Relaxed structures: GaAlAs2

In GaAlAs2, one As atom in 14 (next to 1 Al and 3 Ga) was replaced by Ge, Sn or Sb. All runs used one cell of 28 atoms, in which the atoms and the lattice relaxed.

Ge substituting for As (next to 1 Al and 3 Ga) in GaAlAs2 (R3m), 1 in 14, relaxed in PBEsol (GPAW):
{"group": "R3", "cell": {"a": 10.621, "c": 19.826}, "sites": [["Al", "3a", 0, 0, 0.1439], ["Al", "9b", 0.0481, 0.81, 0.8096], ["Al", "9b", 0.1434, 0.4279, 0.1423], ["As", "3a", 0, 0, 0.5174], ["As", "9b", 0.0475, 0.8089, 0.1854], ["As", "9b", 0.0494, 0.8109, 0.6851], ["As", "9b", 0.142, 0.428, 0.0179], ["As", "9b", 0.1421, 0.4273, 0.5172], ["Ga", "3a", 0, 0, 0.642], ["Ga", "9b", 0.0473, 0.8081, 0.3095], ["Ga", "9b", 0.1468, 0.4336, 0.6418], ["Ge", "3a", 0, 0, 0.0204]]}

Sn substituting for As (next to 1 Al and 3 Ga) in GaAlAs2 (R3m), 1 in 14, relaxed in PBEsol (GPAW):
{"group": "R3", "cell": {"a": 10.675, "c": 19.928}, "sites": [["Al", "3a", 0, 0, 0.4204], ["Al", "9b", 0.0494, 0.2382, 0.0966], ["Al", "9b", 0.1438, 0.7159, 0.4281], ["As", "3a", 0, 0, 0.0541], ["As", "9b", 0.0453, 0.236, 0.2207], ["As", "9b", 0.0493, 0.2414, 0.7225], ["As", "9b", 0.1405, 0.7149, 0.0515], ["As", "9b", 0.145, 0.7147, 0.5524], ["Ga", "3a", 0, 0, 0.9294], ["Ga", "9b", 0.0493, 0.2454, 0.5987], ["Ga", "9b", 0.1392, 0.7125, 0.928], ["Sn", "3a", 0, 0, 0.5506]]}

Sb substituting for As (next to 1 Al and 3 Ga) in GaAlAs2 (R3m), 1 in 14, relaxed in PBEsol (GPAW):
{"group": "R3", "cell": {"a": 10.698, "c": 19.807}, "sites": [["Al", "3a", 0, 0, 0.8496], ["Al", "9b", 0.0481, 0.2375, 0.5246], ["Al", "9b", 0.1437, 0.7153, 0.8565], ["As", "3a", 0, 0, 0.4827], ["As", "9b", 0.0445, 0.235, 0.6492], ["As", "9b", 0.0489, 0.2405, 0.1505], ["As", "9b", 0.1409, 0.7149, 0.4813], ["As", "9b", 0.1437, 0.7123, 0.9812], ["Ga", "3a", 0, 0, 0.3574], ["Ga", "9b", 0.0507, 0.25, 0.026], ["Ga", "9b", 0.14, 0.7118, 0.3568], ["Sb", "3a", 0, 0, 0.9818]]}
